Relaxed structures: LaCu2Sn2

Films of LaCu2Sn2 with (100) faces were cut to different thicknesses. Each has the bulk's composition, and bare surfaces. The in-plane lattice was held at the bulk's, and all atoms relaxed.

LaCu2Sn2 (P4/nmm), relaxed in PBE (VASP):
{"group": "P4/nmm", "origin": 2, "cell": {"a": 4.524, "c": 10.715}, "sites": [["Cu", "2a", 0.25, 0.75, 0], ["Cu", "2c", 0.25, 0.25, 0.6353], ["La", "2c", 0.25, 0.25, 0.2394], ["Sn", "2b", 0.25, 0.75, 0.5], ["Sn", "2c", 0.25, 0.25, 0.8743]]}

The (100) surface of LaCu2Sn2 (P4/nmm), 4.5 Å film, relaxed in PBE (VASP):
10
Lattice="4.5239 0 0 0 10.7151 0 0 0 15.262" pbc="T T F"
Sn 2.262 1.124 6.064
Sn 0 5.405 6.453
Cu 2.262 3.748 6.66
Cu 0 10.642 6.753
La 2.262 8.204 6.96
La 0 2.511 8.302
Cu 2.262 0.073 8.509
Cu 0 6.967 8.602
Sn 2.262 5.31 8.809
Sn 0 9.591 9.198

The (100) surface of LaCu2Sn2 (P4/nmm), 6.8 Å film, relaxed in PBE (VASP):
15
Lattice="4.5239 0 0 0 10.7151 0 0 0 17.5239" pbc="T T F"
Sn 0 5.468 6.227
Sn 2.262 1.334 6.453
Cu 2.262 3.979 6.554
La 2.262 8.027 6.635
Cu 0 0.08 6.718
La 0 2.712 8.762
Sn 2.262 5.35 8.762
Cu 0 6.634 8.762
Sn 0 9.199 8.762
Cu 2.262 10.666 8.762
Cu 0 0.08 10.806
La 2.262 8.027 10.889
Cu 2.262 3.979 10.97
Sn 2.262 1.334 11.071
Sn 0 5.468 11.297

The (100) surface of LaCu2Sn2 (P4/nmm), 9.0 Å film, relaxed in PBE (VASP):
20
Lattice="4.5239 0 0 0 10.7151 0 0 0 19.7859" pbc="T T F"
Sn 2.262 1.127 6.129
Sn 0 5.394 6.371
Cu 2.262 3.727 6.578
La 2.262 8.211 6.75
Cu 0 10.677 6.779
Cu 2.262 0.003 8.574
La 0 2.557 8.595
Sn 2.262 5.355 8.645
Cu 0 6.743 8.801
Sn 0 9.316 8.973
Sn 2.262 1.399 10.813
Cu 2.262 3.972 10.984
Sn 0 5.36 11.141
La 2.262 8.158 11.191
Cu 0 10.713 11.212
Cu 2.262 0.038 13.007
La 0 2.504 13.036
Cu 0 6.988 13.208
Sn 2.262 5.322 13.415
Sn 0 9.588 13.657
